Relaxed structures: C10Br22

Biaxial strain was applied to C10Br22 in the (100) plane. Positive strain is tensile. The atoms and the rest of the lattice relaxed, so that the only stress is the imposed one.

C10Br22 (P-1), relaxed in r2SCAN+D3(BJ):
{"group": "P-1", "cell": {"a": 6.522, "b": 6.664, "c": 19.922, "alpha": 88.22, "beta": 82.0, "gamma": 69.1}, "sites": [["Br", "2i", 0.0433, 0.4627, 0.7566], ["Br", "2i", 0.0703, 0.9511, 0.8949], ["Br", "2i", 0.0919, 0.5515, 0.0778], ["Br", "2i", 0.1255, 0.9804, 0.7206], ["Br", "2i", 0.2056, 0.6205, 0.5632], ["Br", "2i", 0.2271, 0.1588, 0.5222], ["Br", "2i", 0.3225, 0.8423, 0.3614], ["Br", "2i", 0.3465, 0.3767, 0.3384], ["Br", "2i", 0.3833, 0.9711, 0.1931], ["Br", "2i", 0.4176, 0.7962, 0.0396], ["Br", "2i", 0.4826, 0.5346, 0.8288], ["C", "2i", 0.0865, 0.4569, 0.5171], ["C", "2i", 0.1224, 0.7275, 0.2515], ["C", "2i", 0.1787, 0.7805, 0.1097], ["C", "2i", 0.2511, 0.6583, 0.3092], ["C", "2i", 0.2666, 0.7445, 0.1813]]}

C10Br22 (P-1), relaxed in HSE06+D3(BJ):
{"group": "P-1", "cell": {"a": 6.47, "b": 6.632, "c": 19.792, "alpha": 87.79, "beta": 81.65, "gamma": 69.01}, "sites": [["Br", "2i", 0.041, 0.4664, 0.7557], ["Br", "2i", 0.0686, 0.9497, 0.8957], ["Br", "2i", 0.0881, 0.5545, 0.0784], ["Br", "2i", 0.1242, 0.9866, 0.7215], ["Br", "2i", 0.2072, 0.618, 0.563], ["Br", "2i", 0.2259, 0.1579, 0.5227], ["Br", "2i", 0.3219, 0.8419, 0.3608], ["Br", "2i", 0.3525, 0.375, 0.3378], ["Br", "2i", 0.3846, 0.9686, 0.1919], ["Br", "2i", 0.4178, 0.7942, 0.039], ["Br", "2i", 0.4829, 0.5344, 0.8296], ["C", "2i", 0.0866, 0.4561, 0.5172], ["C", "2i", 0.1221, 0.7263, 0.2513], ["C", "2i", 0.1782, 0.7809, 0.1092], ["C", "2i", 0.254, 0.6566, 0.3089], ["C", "2i", 0.2673, 0.743, 0.1806]]}

C10Br22 (P-1), -1.6% biaxial strain in the (100) plane, relaxed in r2SCAN+D3(BJ):
{"group": "P-1", "cell": {"a": 6.564, "b": 6.594, "c": 19.563, "alpha": 82.65, "beta": 88.22, "gamma": 69.43}, "sites": [["Br", "2i", 0.0174, 0.8845, 0.2802], ["Br", "2i", 0.0283, 0.6138, 0.8055], ["Br", "2i", 0.051, 0.9367, 0.1038], ["Br", "2i", 0.1551, 0.2246, 0.5231], ["Br", "2i", 0.1634, 0.6743, 0.6348], ["Br", "2i", 0.2007, 0.5827, 0.9618], ["Br", "2i", 0.3652, 0.3485, 0.3404], ["Br", "2i", 0.3765, 0.7946, 0.436], ["Br", "2i", 0.4521, 0.9032, 0.9247], ["Br", "2i", 0.4603, 0.5177, 0.1715], ["Br", "2i", 0.4694, 0.0371, 0.7571], ["C", "2i", 0.22, 0.8173, 0.8915], ["C", "2i", 0.258, 0.7298, 0.8186], ["C", "2i", 0.2771, 0.872, 0.7479], ["C", "2i", 0.3487, 0.7447, 0.6888], ["C", "2i", 0.4568, 0.0862, 0.5173]]}

C10Br22 (P-1), -1.6% biaxial strain in the (100) plane, relaxed in rVV10:
{"group": "P-1", "cell": {"a": 6.511, "b": 6.548, "c": 19.442, "alpha": 82.36, "beta": 88.42, "gamma": 69.67}, "sites": [["Br", "2i", 0.0199, 0.6141, 0.8062], ["Br", "2i", 0.0309, 0.8602, 0.2832], ["Br", "2i", 0.0533, 0.9297, 0.102], ["Br", "2i", 0.1454, 0.2188, 0.5231], ["Br", "2i", 0.1563, 0.6713, 0.6351], ["Br", "2i", 0.2023, 0.5784, 0.9645], ["Br", "2i", 0.3632, 0.348, 0.3429], ["Br", "2i", 0.3817, 0.7858, 0.4345], ["Br", "2i", 0.4543, 0.5275, 0.17], ["Br", "2i", 0.4607, 0.9059, 0.9258], ["Br", "2i", 0.4768, 0.0404, 0.7562], ["C", "2i", 0.2222, 0.8181, 0.8919], ["C", "2i", 0.2564, 0.732, 0.8188], ["C", "2i", 0.2833, 0.8691, 0.7484], ["C", "2i", 0.3473, 0.747, 0.6886], ["C", "2i", 0.4542, 0.0867, 0.5173]]}

C10Br22 (P-1), -1.6% biaxial strain in the (100) plane, relaxed in HSE06+D3(BJ):
{"group": "P-1", "cell": {"a": 6.533, "b": 6.534, "c": 19.441, "alpha": 87.76, "beta": 82.12, "gamma": 69.39}, "sites": [["Br", "2i", 0.035, 0.474, 0.7557], ["Br", "2i", 0.0625, 0.9481, 0.8968], ["Br", "2i", 0.0921, 0.5506, 0.0762], ["Br", "2i", 0.1155, 0.9898, 0.7206], ["Br", "2i", 0.2081, 0.6198, 0.5635], ["Br", "2i", 0.2235, 0.154, 0.523], ["Br", "2i", 0.3239, 0.8377, 0.3645], ["Br", "2i", 0.356, 0.3643, 0.3396], ["Br", "2i", 0.3871, 0.9692, 0.1929], ["Br", "2i", 0.4171, 0.7967, 0.0373], ["Br", "2i", 0.4827, 0.5391, 0.8296], ["C", "2i", 0.0865, 0.4557, 0.5173], ["C", "2i", 0.1269, 0.7218, 0.252], ["C", "2i", 0.1815, 0.78, 0.1081], ["C", "2i", 0.2579, 0.6503, 0.3109], ["C", "2i", 0.2704, 0.7404, 0.1807]]}

C10Br22 (P-1), -0.8% biaxial strain in the (100) plane, relaxed in r2SCAN+D3(BJ):
{"group": "P-1", "cell": {"a": 6.555, "b": 6.617, "c": 19.723, "alpha": 88.22, "beta": 82.31, "gamma": 69.3}, "sites": [["Br", "2i", 0.0396, 0.4682, 0.757], ["Br", "2i", 0.0658, 0.9496, 0.8955], ["Br", "2i", 0.093, 0.5509, 0.0762], ["Br", "2i", 0.1207, 0.9837, 0.72], ["Br", "2i", 0.2044, 0.6238, 0.5636], ["Br", "2i", 0.2282, 0.158, 0.5224], ["Br", "2i", 0.3237, 0.8373, 0.3636], ["Br", "2i", 0.3484, 0.3689, 0.3392], ["Br", "2i", 0.3858, 0.9693, 0.1941], ["Br", "2i", 0.4179, 0.7974, 0.0388], ["Br", "2i", 0.4827, 0.5386, 0.8291], ["C", "2i", 0.0866, 0.4574, 0.5172], ["C", "2i", 0.1256, 0.7231, 0.2518], ["C", "2i", 0.1809, 0.7801, 0.109], ["C", "2i", 0.2534, 0.6528, 0.3102], ["C", "2i", 0.2687, 0.7419, 0.1813]]}

C10Br22 (P-1), -0.8% biaxial strain in the (100) plane, relaxed in rVV10:
{"group": "P-1", "cell": {"a": 6.507, "b": 6.564, "c": 19.601, "alpha": 88.42, "beta": 82.08, "gamma": 69.58}, "sites": [["Br", "2i", 0.0453, 0.4705, 0.7564], ["Br", "2i", 0.0741, 0.9475, 0.8975], ["Br", "2i", 0.092, 0.5419, 0.075], ["Br", "2i", 0.1453, 0.9652, 0.7166], ["Br", "2i", 0.2133, 0.619, 0.5652], ["Br", "2i", 0.2212, 0.1484, 0.5228], ["Br", "2i", 0.3314, 0.8443, 0.3625], ["Br", "2i", 0.3433, 0.3695, 0.3421], ["Br", "2i", 0.384, 0.9813, 0.193], ["Br", "2i", 0.422, 0.7973, 0.0361], ["Br", "2i", 0.4726, 0.542, 0.8301], ["C", "2i", 0.0869, 0.4549, 0.5172], ["C", "2i", 0.1284, 0.7195, 0.2512], ["C", "2i", 0.1799, 0.7789, 0.1085], ["C", "2i", 0.2505, 0.6562, 0.3104], ["C", "2i", 0.2661, 0.746, 0.181]]}

C10Br22 (P-1), -0.8% biaxial strain in the (100) plane, relaxed in HSE06+D3(BJ):
{"group": "P-1", "cell": {"a": 6.499, "b": 6.588, "c": 19.6, "alpha": 87.77, "beta": 81.85, "gamma": 69.24}, "sites": [["Br", "2i", 0.0376, 0.4725, 0.7558], ["Br", "2i", 0.0651, 0.9491, 0.8962], ["Br", "2i", 0.0891, 0.5532, 0.0771], ["Br", "2i", 0.1201, 0.9909, 0.7209], ["Br", "2i", 0.2066, 0.6207, 0.5632], ["Br", "2i", 0.227, 0.157, 0.5226], ["Br", "2i", 0.3221, 0.8375, 0.363], ["Br", "2i", 0.3551, 0.3674, 0.3385], ["Br", "2i", 0.3865, 0.9669, 0.1927], ["Br", "2i", 0.4176, 0.7952, 0.038], ["Br", "2i", 0.483, 0.538, 0.8299], ["C", "2i", 0.0868, 0.4565, 0.5172], ["C", "2i", 0.1245, 0.722, 0.2517], ["C", "2i", 0.1798, 0.78, 0.1087], ["C", "2i", 0.2559, 0.6513, 0.31], ["C", "2i", 0.2689, 0.7403, 0.1807]]}
